Relaxed structures from a DFT study of Sn on B's site in BAs (F-43m)

They can include metastable forms and reference structures, such as a clean host or a free molecule. Learned potentials proposed many of the starting structures, and made any amorphous part.

A periodic cell (As27B26Sn, charge +1), relaxed in r2SCAN:
54
Lattice="-7.1767 0 7.1767 0 7.1767 7.1767 -7.1767 7.1767 0" pbc="T T T"
B -2.429 2.433 0.021
B -4.746 4.746 0.021
B -2.424 0.016 2.434
B -4.783 2.394 2.403
B -0.016 2.428 2.433
B -7.159 4.751 2.433
B -2.393 4.785 2.403
B -4.751 7.163 2.434
As -3.588 3.589 3.591
As -5.981 5.983 3.597
As -8.371 8.373 3.596
B -7.173 2.437 4.749
B -11.917 7.178 4.746
B -2.434 7.177 4.747
B -7.179 11.919 4.749
B -9.563 4.791 4.79
B -4.781 4.784 4.792
B -7.176 7.178 4.793
B -9.571 9.572 4.792
B -4.789 9.565 4.79
As -5.983 3.596 5.984
As -8.371 5.983 5.981
As -3.592 5.985 5.984
As -10.761 8.371 5.984
As -5.981 8.372 5.981
As -8.369 10.759 5.984
B -4.747 2.433 7.179
B -7.177 4.791 7.181
B -9.565 7.177 7.181
B -4.787 7.178 7.181
B -7.175 9.564 7.181
B -9.604 11.923 7.178
As -8.37 3.598 8.371
As -10.758 5.984 8.371
As -5.981 5.984 8.369
As -8.371 8.372 8.369
As -3.594 8.371 8.371
As -10.764 10.766 8.359
As -5.982 10.757 8.371
As -12.988 8.549 8.558
As -8.54 12.984 8.558
B -4.786 4.789 9.565
B -7.176 7.178 9.568
B -9.566 9.566 9.565
As -8.368 5.986 10.76
As -10.768 8.367 10.757
As -5.984 8.369 10.76
As -13.162 10.764 10.758
As -8.367 10.769 10.758
As -10.761 13.166 10.757
As -8.58 8.586 12.961
As -12.948 12.946 12.961
As -10.764 10.766 13.157
Sn -7.176 7.178 14.31

A periodic cell (As27B26Sn, charge -1), relaxed in r2SCAN:
54
Lattice="-7.1767 0 7.1767 0 7.1767 7.1767 -7.1767 7.1767 0" pbc="T T T"
B -2.414 2.437 0.032
B -4.747 4.756 0.032
B -4.781 2.394 2.406
B -0.008 2.436 2.442
B -7.153 4.759 2.441
B -9.59 7.199 2.443
B -4.747 7.172 2.445
As -3.581 3.596 3.595
As -5.97 5.989 3.582
As -8.368 8.38 3.583
B -7.162 2.447 4.759
B -9.55 4.803 4.809
B -4.781 4.794 4.805
B -11.911 7.189 4.761
B -7.169 7.184 4.791
B -2.424 7.184 4.762
B -9.556 9.577 4.805
B -4.789 9.567 4.809
B -7.173 11.926 4.76
As -5.967 3.602 5.986
As -8.367 5.988 5.982
As -3.584 5.986 5.985
As -10.753 8.385 5.986
As -5.972 8.38 5.982
As -8.37 10.769 5.985
Sn -7.166 0.011 7.169
B -7.165 4.797 7.188
B -9.555 7.189 7.188
B -4.782 7.18 7.188
B -11.918 9.616 7.191
B -7.173 9.573 7.187
B -9.594 11.934 7.19
As -8.367 3.597 8.376
As -10.759 5.991 8.375
As -5.968 5.986 8.372
As -8.37 8.383 8.372
As -3.58 8.378 8.374
As -10.756 10.775 8.366
As -5.972 10.771 8.375
As -12.949 8.588 8.578
As -8.561 12.964 8.574
B -9.556 4.8 9.584
B -7.169 7.185 9.575
B -9.556 9.578 9.59
B -11.957 11.969 9.59
As -8.369 5.987 10.765
As -10.761 8.376 10.769
As -5.97 8.382 10.764
As -13.151 10.77 10.768
As -8.364 10.777 10.768
As -10.752 13.172 10.768
As -8.578 8.6 12.948
As -12.934 12.95 12.948
As -10.758 10.773 13.161

A periodic cell (As27B26Sn, atomic moments summing to 0.4 μB), relaxed in r2SCAN:
54
Lattice="-7.1767 0 7.1767 0 7.1767 7.1767 -7.1767 7.1767 0" pbc="T T T"
B -2.425 2.431 0.022
B -4.751 4.748 0.022
B -2.422 0.014 2.435
B -4.785 2.39 2.401
B -0.015 2.428 2.434
B -7.161 4.751 2.434
B -2.39 4.788 2.401
B -4.753 7.165 2.435
As -3.588 3.589 3.589
As -5.979 5.982 3.586
As -8.373 8.373 3.586
B -7.172 2.438 4.751
B -9.561 4.793 4.796
B -4.784 4.785 4.794
B -11.918 7.18 4.75
B -7.176 7.178 4.789
B -2.434 7.176 4.751
B -9.568 9.57 4.794
B -4.792 9.563 4.796
B -7.18 11.918 4.751
As -5.978 3.595 5.98
As -8.372 5.982 5.978
As -3.592 5.981 5.98
As -10.76 8.374 5.981
As -5.98 8.373 5.978
As -8.374 10.761 5.98
B -4.747 2.433 7.181
B -7.175 4.79 7.18
B -9.564 7.18 7.181
B -4.788 7.176 7.181
B -7.178 9.566 7.181
B -9.604 11.923 7.181
As -8.372 3.593 8.37
As -10.763 5.984 8.369
As -5.978 5.981 8.367
As -8.374 8.374 8.367
As -3.59 8.371 8.369
As -10.764 10.766 8.36
As -5.981 10.762 8.37
As -12.974 8.562 8.561
As -8.554 12.97 8.56
B -4.787 4.787 9.574
B -7.176 7.178 9.568
B -9.565 9.569 9.574
As -8.372 5.983 10.759
As -10.768 8.367 10.76
As -5.98 8.373 10.759
As -13.16 10.763 10.76
As -8.369 10.769 10.759
As -10.761 13.165 10.76
As -8.583 8.588 12.95
As -12.946 12.945 12.95
As -10.764 10.766 13.157
Sn -7.176 7.178 14.322

A periodic cell (As64B63Sn, atomic moments summing to 0.4 μB), relaxed in r2SCAN:
128
Lattice="-9.5689 0 9.5689 0 9.5689 9.5689 -9.5689 9.5689 0" pbc="T T T"
Sn 0.001 0.002 0.001
B -2.449 2.444 0.005
B -4.785 4.783 0.008
B -7.12 7.118 0.004
B -4.788 2.392 2.394
B -0.004 2.445 2.449
B -7.175 4.78 2.394
B -2.393 4.784 2.393
B -9.565 7.119 2.449
B -4.783 7.174 2.393
B -7.122 9.558 2.447
B -2.451 -0.001 2.451
As -3.587 3.588 3.588
As -5.981 5.982 3.588
As -8.374 8.375 3.598
As -10.769 10.768 3.596
B -4.784 0.006 4.785
B -7.175 2.391 4.782
B -9.561 4.783 4.783
B -4.784 4.781 4.785
B -0.008 4.783 4.787
B -11.962 7.175 4.791
B -7.176 7.173 4.787
B -2.393 7.173 4.784
B -9.572 9.569 4.791
B -4.784 9.56 4.785
B -11.963 11.961 4.789
B -7.177 11.96 4.79
As -5.981 3.588 5.981
As -8.372 5.984 5.983
As -3.588 5.982 5.982
As -10.767 8.374 5.985
As -5.983 8.373 5.983
As -13.154 10.769 5.984
As -8.374 10.768 5.985
As -10.768 13.157 5.984
B -7.119 -0.001 7.118
B -9.564 2.445 7.121
B -0.003 7.118 7.119
B -2.447 9.558 7.122
B -11.96 4.787 7.178
B -7.176 4.784 7.177
B -2.394 4.78 7.175
B -14.347 7.175 7.176
B -9.568 7.177 7.178
B -4.786 7.174 7.176
B -11.96 9.568 7.178
B -7.178 9.567 7.179
B -14.348 11.961 7.175
B -9.57 11.96 7.179
B -4.789 11.96 7.178
B -7.176 14.345 7.176
As -8.372 3.597 8.373
As -10.765 5.986 8.373
As -5.984 5.984 8.372
As -13.152 8.374 8.371
As -8.373 8.374 8.374
As -3.597 8.374 8.375
As -15.543 10.768 8.37
As -10.766 10.767 8.373
As -5.985 10.767 8.374
As -13.154 13.157 8.371
As -8.372 13.156 8.372
As -10.767 15.545 8.371
B -7.119 2.445 9.566
B -9.568 4.789 9.57
B -4.783 4.783 9.562
B -2.45 7.117 9.567
B -11.96 7.177 9.57
B -7.178 7.176 9.57
B -14.347 9.569 9.566
B -9.569 9.568 9.569
B -4.791 9.568 9.572
B -11.959 11.96 9.568
B -7.179 11.959 9.571
B -9.569 14.349 9.569
As -10.766 3.597 10.765
As -13.154 5.984 10.766
As -8.372 5.986 10.766
As -15.541 8.375 10.763
As -10.765 8.374 10.765
As -5.985 8.373 10.768
As -13.153 10.768 10.764
As -8.372 10.766 10.765
As -3.596 10.768 10.767
As -15.521 13.189 10.763
As -10.766 13.156 10.766
As -5.984 13.157 10.767
As -13.187 15.521 10.766
As -8.372 15.545 10.765
As -17.73 10.975 10.977
As -10.975 17.735 10.974
B -7.177 4.787 11.961
B -9.569 7.176 11.96
B -4.79 7.174 11.963
B -11.959 9.567 11.96
B -7.178 9.568 11.961
B -14.348 11.96 11.961
B -9.567 11.959 11.96
B -11.961 14.345 11.962
As -10.766 5.984 13.155
As -13.155 8.373 13.155
As -8.37 8.373 13.153
As -15.52 10.766 13.187
As -10.764 10.768 13.153
As -5.984 10.769 13.154
As -17.943 13.189 13.186
As -13.156 13.158 13.157
As -8.37 13.157 13.155
As -10.766 15.521 13.187
As -15.553 15.553 13.154
As -13.188 17.945 13.188
B -7.176 7.174 14.349
B -9.566 9.568 14.347
B -11.961 11.96 14.349
B -14.353 14.353 14.353
As -10.764 8.374 15.54
As -13.187 10.765 15.52
As -8.37 10.768 15.542
As -15.55 13.158 15.55
As -10.764 13.189 15.52
As -17.941 15.521 15.519
As -15.519 17.945 15.518
As -13.154 15.553 15.552
As -10.977 10.974 17.73
As -17.732 17.735 17.732
As -13.186 13.189 17.943
As -15.52 15.521 17.941

A periodic cell (As64B63Sn, charge +1), relaxed in r2SCAN:
128
Lattice="-9.5689 0 9.5689 0 9.5689 9.5689 -9.5689 9.5689 0" pbc="T T T"
Sn 0.001 0 -0.001
B -2.449 2.449 0.005
B -4.785 4.785 0.004
B -7.12 7.119 0.003
B -4.789 2.397 2.395
B -0.006 2.449 2.448
B -7.174 4.781 2.394
B -2.396 4.789 2.394
B -9.565 7.12 2.447
B -4.781 7.175 2.393
B -7.122 9.565 2.445
B -2.452 0.007 2.45
As -3.589 3.59 3.588
As -5.98 5.981 3.587
As -8.374 8.373 3.598
As -10.765 10.765 3.603
B -4.784 0.005 4.783
B -7.173 2.396 4.778
B -2.396 2.397 4.788
B -9.563 4.785 4.782
B -4.785 4.786 4.783
B -0.005 4.785 4.784
B -11.962 7.176 4.791
B -7.174 7.175 4.786
B -2.395 7.175 4.78
B -9.569 9.569 4.792
B -4.785 9.563 4.783
B -7.177 11.961 4.789
As -5.979 3.589 5.978
As -8.373 5.981 5.979
As -3.588 5.981 5.979
As -10.765 8.371 5.983
As -5.981 8.373 5.979
As -13.156 10.764 5.979
As -8.372 10.765 5.983
As -10.764 13.157 5.98
B -7.117 0.006 7.116
B -9.563 2.448 7.118
B -0.005 7.119 7.118
B -2.447 9.565 7.121
B -4.779 2.396 7.171
B -11.96 4.79 7.176
B -7.173 4.789 7.172
B -2.395 4.78 7.172
B -14.345 7.176 7.175
B -9.567 7.178 7.176
B -4.788 7.175 7.172
B -11.96 9.57 7.176
B -7.177 9.567 7.176
B -9.57 11.96 7.176
B -4.79 11.961 7.176
B -7.176 14.345 7.175
As -8.373 3.603 8.372
As -10.765 5.985 8.37
As -5.98 5.981 8.372
As -13.152 8.372 8.371
As -8.373 8.373 8.371
As -3.601 8.374 8.373
As -15.533 10.764 8.371
As -10.764 10.764 8.371
As -5.985 10.765 8.371
As -13.156 13.157 8.372
As -8.373 13.153 8.371
As -10.765 15.536 8.371
B -7.119 2.449 9.561
B -9.569 4.795 9.567
B -4.784 4.785 9.562
B -2.45 7.119 9.563
B -11.96 7.177 9.569
B -7.178 7.178 9.565
B -14.344 9.569 9.567
B -9.569 9.569 9.568
B -4.794 9.569 9.568
B -11.96 11.96 9.566
B -7.177 11.961 9.569
B -9.569 14.345 9.568
As -10.764 3.603 10.762
As -13.157 5.981 10.763
As -8.372 5.986 10.764
As -15.537 8.374 10.762
As -10.765 8.373 10.763
As -5.986 8.372 10.764
As -13.152 10.765 10.764
As -8.373 10.765 10.763
As -3.604 10.764 10.763
As -15.518 13.188 10.762
As -10.765 13.152 10.764
As -5.981 13.157 10.763
As -13.188 15.518 10.765
As -8.373 15.537 10.763
As -17.744 10.967 10.962
As -10.973 17.738 10.971
B -7.177 4.791 11.959
B -9.571 7.178 11.959
B -4.793 7.176 11.96
B -11.961 9.567 11.959
B -7.178 9.571 11.959
B -14.347 11.961 11.96
B -9.567 11.96 11.959
B -11.962 14.345 11.961
As -10.764 5.981 13.156
As -13.157 8.373 13.155
As -8.373 8.372 13.15
As -15.519 10.763 13.186
As -10.765 10.765 13.151
As -5.981 10.764 13.155
As -17.943 13.188 13.187
As -13.157 13.155 13.156
As -8.373 13.157 13.155
As -15.55 15.547 13.155
As -10.766 15.518 13.187
As -13.189 17.94 13.187
B -7.176 7.177 14.343
B -9.569 9.569 14.342
B -11.96 11.961 14.346
B -14.354 14.352 14.352
As -10.764 8.374 15.536
As -13.188 10.763 15.517
As -8.373 10.764 15.532
As -15.549 13.154 15.548
As -10.762 13.188 15.517
As -17.94 15.518 15.517
As -13.156 15.547 15.549
As -15.517 17.94 15.516
As -10.963 10.966 17.742
As -17.734 17.737 17.732
As -13.188 13.188 17.942
As -15.518 15.518 17.939

A periodic cell (As27B26Sn, charge +1), relaxed in HSE06:
54
Lattice="-7.1767 0 7.1767 0 7.1767 7.1767 -7.1767 7.1767 0" pbc="T T T"
B -2.429 2.433 0.021
B -4.746 4.746 0.021
B -2.424 0.016 2.434
B -4.783 2.394 2.403
B -0.016 2.428 2.433
B -7.159 4.751 2.433
B -2.393 4.785 2.403
B -4.751 7.163 2.434
As -3.588 3.589 3.591
As -5.981 5.983 3.597
As -8.371 8.373 3.596
B -7.173 2.437 4.749
B -11.917 7.178 4.746
B -2.434 7.177 4.747
B -7.179 11.919 4.749
B -9.563 4.791 4.79
B -4.781 4.784 4.792
B -7.176 7.178 4.793
B -9.571 9.572 4.792
B -4.789 9.565 4.79
As -5.983 3.596 5.984
As -8.371 5.983 5.981
As -3.592 5.985 5.984
As -10.761 8.371 5.984
As -5.981 8.372 5.981
As -8.369 10.759 5.984
B -4.747 2.433 7.179
B -7.177 4.791 7.181
B -9.565 7.177 7.181
B -4.787 7.178 7.181
B -7.175 9.564 7.181
B -9.604 11.923 7.178
As -8.37 3.598 8.371
As -10.758 5.984 8.371
As -5.981 5.984 8.369
As -8.371 8.372 8.369
As -3.594 8.371 8.371
As -10.764 10.766 8.359
As -5.982 10.757 8.371
As -12.988 8.549 8.558
As -8.54 12.984 8.558
B -4.786 4.789 9.565
B -7.176 7.178 9.568
B -9.566 9.566 9.565
As -8.368 5.986 10.76
As -10.768 8.367 10.757
As -5.984 8.369 10.76
As -13.162 10.764 10.758
As -8.367 10.769 10.758
As -10.761 13.166 10.757
As -8.58 8.586 12.961
As -12.948 12.946 12.961
As -10.764 10.766 13.157
Sn -7.176 7.178 14.31

A periodic cell (As27B26Sn, net moment 1 μB), relaxed in HSE06:
54
Lattice="-7.1767 0 7.1767 0 7.1767 7.1767 -7.1767 7.1767 0" pbc="T T T"
B -2.425 2.431 0.022
B -4.751 4.748 0.022
B -2.422 0.014 2.435
B -4.785 2.39 2.401
B -0.015 2.428 2.434
B -7.161 4.751 2.434
B -2.39 4.788 2.401
B -4.753 7.165 2.435
As -3.588 3.589 3.589
As -5.979 5.982 3.586
As -8.373 8.373 3.586
B -7.172 2.438 4.751
B -9.561 4.793 4.796
B -4.784 4.785 4.794
B -11.918 7.18 4.75
B -7.176 7.178 4.789
B -2.434 7.176 4.751
B -9.568 9.57 4.794
B -4.792 9.563 4.796
B -7.18 11.918 4.751
As -5.978 3.595 5.98
As -8.372 5.982 5.978
As -3.592 5.981 5.98
As -10.76 8.374 5.981
As -5.98 8.373 5.978
As -8.374 10.761 5.98
B -4.747 2.433 7.181
B -7.175 4.79 7.18
B -9.564 7.18 7.181
B -4.788 7.176 7.181
B -7.178 9.566 7.181
B -9.604 11.923 7.181
As -8.372 3.593 8.37
As -10.763 5.984 8.369
As -5.978 5.981 8.367
As -8.374 8.374 8.367
As -3.59 8.371 8.369
As -10.764 10.766 8.36
As -5.981 10.762 8.37
As -12.974 8.562 8.561
As -8.554 12.97 8.56
B -4.787 4.787 9.574
B -7.176 7.178 9.568
B -9.565 9.569 9.574
As -8.372 5.983 10.759
As -10.768 8.367 10.76
As -5.98 8.373 10.759
As -13.16 10.763 10.76
As -8.369 10.769 10.759
As -10.761 13.165 10.76
As -8.583 8.588 12.95
As -12.946 12.945 12.95
As -10.764 10.766 13.157
Sn -7.176 7.178 14.322

A periodic cell (As27B26Sn, charge -1), relaxed in HSE06:
54
Lattice="-7.1767 0 7.1767 0 7.1767 7.1767 -7.1767 7.1767 0" pbc="T T T"
B -2.414 2.437 0.032
B -4.747 4.756 0.032
B -4.781 2.394 2.406
B -0.008 2.436 2.442
B -7.153 4.759 2.441
B -9.59 7.199 2.443
B -4.747 7.172 2.445
As -3.581 3.596 3.595
As -5.97 5.989 3.582
As -8.368 8.38 3.583
B -7.162 2.447 4.759
B -9.55 4.803 4.809
B -4.781 4.794 4.805
B -11.911 7.189 4.761
B -7.169 7.184 4.791
B -2.424 7.184 4.762
B -9.556 9.577 4.805
B -4.789 9.567 4.809
B -7.173 11.926 4.76
As -5.967 3.602 5.986
As -8.367 5.988 5.982
As -3.584 5.986 5.985
As -10.753 8.385 5.986
As -5.972 8.38 5.982
As -8.37 10.769 5.985
Sn -7.166 0.011 7.169
B -7.165 4.797 7.188
B -9.555 7.189 7.188
B -4.782 7.18 7.188
B -11.918 9.616 7.191
B -7.173 9.573 7.187
B -9.594 11.934 7.19
As -8.367 3.597 8.376
As -10.759 5.991 8.375
As -5.968 5.986 8.372
As -8.37 8.383 8.372
As -3.58 8.378 8.374
As -10.756 10.775 8.366
As -5.972 10.771 8.375
As -12.949 8.588 8.578
As -8.561 12.964 8.574
B -9.556 4.8 9.584
B -7.169 7.185 9.575
B -9.556 9.578 9.59
B -11.957 11.969 9.59
As -8.369 5.987 10.765
As -10.761 8.376 10.769
As -5.97 8.382 10.764
As -13.151 10.77 10.768
As -8.364 10.777 10.768
As -10.752 13.172 10.768
As -8.578 8.6 12.948
As -12.934 12.95 12.948
As -10.758 10.773 13.161

A periodic cell (As27B26Sn, charge +1), relaxed in DD-RSH-CAM:
54
Lattice="-7.1767 0 7.1767 0 7.1767 7.1767 -7.1767 7.1767 0" pbc="T T T"
B -2.429 2.433 0.021
B -4.746 4.746 0.021
B -2.424 0.016 2.434
B -4.783 2.394 2.403
B -0.016 2.428 2.433
B -7.159 4.751 2.433
B -2.393 4.785 2.403
B -4.751 7.163 2.434
As -3.588 3.589 3.591
As -5.981 5.983 3.597
As -8.371 8.373 3.596
B -7.173 2.437 4.749
B -11.917 7.178 4.746
B -2.434 7.177 4.747
B -7.179 11.919 4.749
B -9.563 4.791 4.79
B -4.781 4.784 4.792
B -7.176 7.178 4.793
B -9.571 9.572 4.792
B -4.789 9.565 4.79
As -5.983 3.596 5.984
As -8.371 5.983 5.981
As -3.592 5.985 5.984
As -10.761 8.371 5.984
As -5.981 8.372 5.981
As -8.369 10.759 5.984
B -4.747 2.433 7.179
B -7.177 4.791 7.181
B -9.565 7.177 7.181
B -4.787 7.178 7.181
B -7.175 9.564 7.181
B -9.604 11.923 7.178
As -8.37 3.598 8.371
As -10.758 5.984 8.371
As -5.981 5.984 8.369
As -8.371 8.372 8.369
As -3.594 8.371 8.371
As -10.764 10.766 8.359
As -5.982 10.757 8.371
As -12.988 8.549 8.558
As -8.54 12.984 8.558
B -4.786 4.789 9.565
B -7.176 7.178 9.568
B -9.566 9.566 9.565
As -8.368 5.986 10.76
As -10.768 8.367 10.757
As -5.984 8.369 10.76
As -13.162 10.764 10.758
As -8.367 10.769 10.758
As -10.761 13.166 10.757
As -8.58 8.586 12.961
As -12.948 12.946 12.961
As -10.764 10.766 13.157
Sn -7.176 7.178 14.31

A periodic cell (As27B26Sn, net moment 1 μB), relaxed in DD-RSH-CAM:
54
Lattice="-7.1767 0 7.1767 0 7.1767 7.1767 -7.1767 7.1767 0" pbc="T T T"
B -2.427 2.434 0.025
B -4.748 4.745 0.025
B -2.422 0.017 2.436
B -4.784 2.39 2.404
B -0.02 2.429 2.435
B -7.156 4.75 2.435
B -2.391 4.789 2.404
B -4.753 7.162 2.436
As -3.588 3.59 3.591
As -5.98 5.984 3.588
As -8.373 8.372 3.588
B -7.17 2.44 4.75
B -9.561 4.793 4.796
B -4.784 4.786 4.796
B -11.918 7.18 4.75
B -7.176 7.178 4.791
B -2.434 7.176 4.75
B -9.568 9.57 4.796
B -4.791 9.563 4.796
B -7.182 11.916 4.75
As -5.98 3.599 5.982
As -8.373 5.983 5.975
As -3.592 5.984 5.982
As -10.76 8.372 5.982
As -5.979 8.372 5.975
As -8.372 10.757 5.982
B -4.75 2.432 7.18
B -7.176 4.793 7.182
B -9.563 7.179 7.182
B -4.789 7.177 7.182
B -7.176 9.562 7.182
B -9.603 11.924 7.18
As -8.372 3.598 8.368
As -10.76 5.985 8.368
As -5.976 5.981 8.366
As -8.376 8.375 8.366
As -3.592 8.37 8.368
As -10.765 10.766 8.355
As -5.98 10.757 8.368
As -12.97 8.568 8.568
As -8.559 12.964 8.569
B -7.176 7.178 9.566
B -9.567 9.57 9.575
B -11.962 11.963 9.575
As -8.37 5.985 10.757
As -10.769 8.367 10.757
As -5.982 8.37 10.757
As -13.161 10.762 10.756
As -8.368 10.77 10.757
As -10.76 13.166 10.757
As -8.592 8.599 12.942
As -12.937 12.933 12.943
As -10.764 10.766 13.154
Sn -7.176 7.178 14.326

A periodic cell (As27B26Sn, charge -1), relaxed in DD-RSH-CAM:
54
Lattice="-7.1767 0 7.1767 0 7.1767 7.1767 -7.1767 7.1767 0" pbc="T T T"
B -2.414 2.437 0.032
B -4.747 4.756 0.032
B -4.781 2.394 2.406
B -0.008 2.436 2.442
B -7.153 4.759 2.441
B -9.59 7.199 2.443
B -4.747 7.172 2.445
As -3.581 3.596 3.595
As -5.97 5.989 3.582
As -8.368 8.38 3.583
B -7.162 2.447 4.759
B -9.55 4.803 4.809
B -4.781 4.794 4.805
B -11.911 7.189 4.761
B -7.169 7.184 4.791
B -2.424 7.184 4.762
B -9.556 9.577 4.805
B -4.789 9.567 4.809
B -7.173 11.926 4.76
As -5.967 3.602 5.986
As -8.367 5.988 5.982
As -3.584 5.986 5.985
As -10.753 8.385 5.986
As -5.972 8.38 5.982
As -8.37 10.769 5.985
Sn -7.166 0.011 7.169
B -7.165 4.797 7.188
B -9.555 7.189 7.188
B -4.782 7.18 7.188
B -11.918 9.616 7.191
B -7.173 9.573 7.187
B -9.594 11.934 7.19
As -8.367 3.597 8.376
As -10.759 5.991 8.375
As -5.968 5.986 8.372
As -8.37 8.383 8.372
As -3.58 8.378 8.374
As -10.756 10.775 8.366
As -5.972 10.771 8.375
As -12.949 8.588 8.578
As -8.561 12.964 8.574
B -9.556 4.8 9.584
B -7.169 7.185 9.575
B -9.556 9.578 9.59
B -11.957 11.969 9.59
As -8.369 5.987 10.765
As -10.761 8.376 10.769
As -5.97 8.382 10.764
As -13.151 10.77 10.768
As -8.364 10.777 10.768
As -10.752 13.172 10.768
As -8.578 8.6 12.948
As -12.934 12.95 12.948
As -10.758 10.773 13.161
